Crystal record: NbFe6Ir (P4/mmm)

NbFe6Ir was built from VFe6Ir (P4/mmm) by replacing V by Nb.

Method
We optimised the atoms and lattice with plane-wave PBEsol in VASP, keeping the symmetry. We then ran r2SCAN+SOC (VASP) and OFR2 (VASP) on the result.

Computing times, on virtual CPUs of a shared Intel Xeon server
Method | k-points | One run
PBEsol (VASP) | 9×9×7 | not given
r2SCAN+SOC (VASP) | 9×9×7 | not given
OFR2 (VASP) | 9×9×7 | not given
r2SCAN (VASP) | 9×9×7 | not given
PBEsol+DMFT (w2dynamics) | 12×12×8 | 11 min on 16 CPUs
One run is the wall time to compute the 8-atom cell from scratch, at fixed geometry with those k-points, plus any analysis of its bands, orbitals and charges, which differs between methods. DMFT's k-points and times are for primitive cells, which can have fewer atoms, and one run covers its bands and all the iterations of its loop.

The anisotropy is the energy with the spins across an axis, as a mean over such directions, less that with them along it. Here that axis is the crystal's main axis of symmetry. It is the spin-orbit part alone, with no dipolar or shape energy, for a perfectly ordered crystal at 0 K, from the magnetic force theorem on a finer k-mesh than the one listed (in the first method, 16×16×11). In tests on 17 metals, PBEsol gave the measured sign for 16, but came within a factor of two for only 10. OFR2 is an orbital-free form of r2SCAN, made for metals, which takes the density's Laplacian in place of the kinetic energy density. Bulk NbFe6Ir was computed with parallel spins. At its relaxed geometry under PBEsol, the lower of two antiparallel starts ends about 80 meV per magnetic atom higher, and no other order was tried.

Properties
Property | Method and value
Formation energy (eV/atom) | PBEsol gives −0.025
Spin moment per atom (μB) | PBEsol gives 1.68, r2SCAN+SOC gives 1.86, OFR2 gives 1.74
Volume per atom (Å³) | PBEsol gives 12.24
Magnetocrystalline anisotropy (positive for an easy axis), in meV/atom | PBEsol gives −0.403

It has no band gap in PBEsol, and the states at the Fermi level are mainly Fe d. In GPAW, PBEsol gives a magnetocrystalline anisotropy (positive for an easy axis) of −0.444 meV/atom. WC in the program GPAW disagrees on the magnetocrystalline anisotropy (positive for an easy axis), giving −0.285 meV/atom. The machine-learned potential SevenNet-0 has no result, as it relaxes the crystal to another structure. Dynamical mean-field theory (PBEsol+DMFT in w2dynamics; U = 6.6 eV and J = 0.82 eV on Fe d; U = 3 eV and J = 0.48 eV on Nb d) describes the paramagnet at 600 K. Such results depend on U and J. The paramagnet is a bad metal, in which d electrons of Fe scatter too strongly to form quasiparticles, so it has no mass enhancement. It has unscreened d moments of up to 2.1 μB.

Structure
Tetragonal, P4/mmm (No. 123), with a = 4.085 Å, c = 5.869 Å
Nb 1a (0, 0, 0)
Fe 1b (0, 0, 1/2), 1c (1/2, 1/2, 0), 4i (0, 1/2, 0.252)
Ir 1d (1/2, 1/2, 1/2)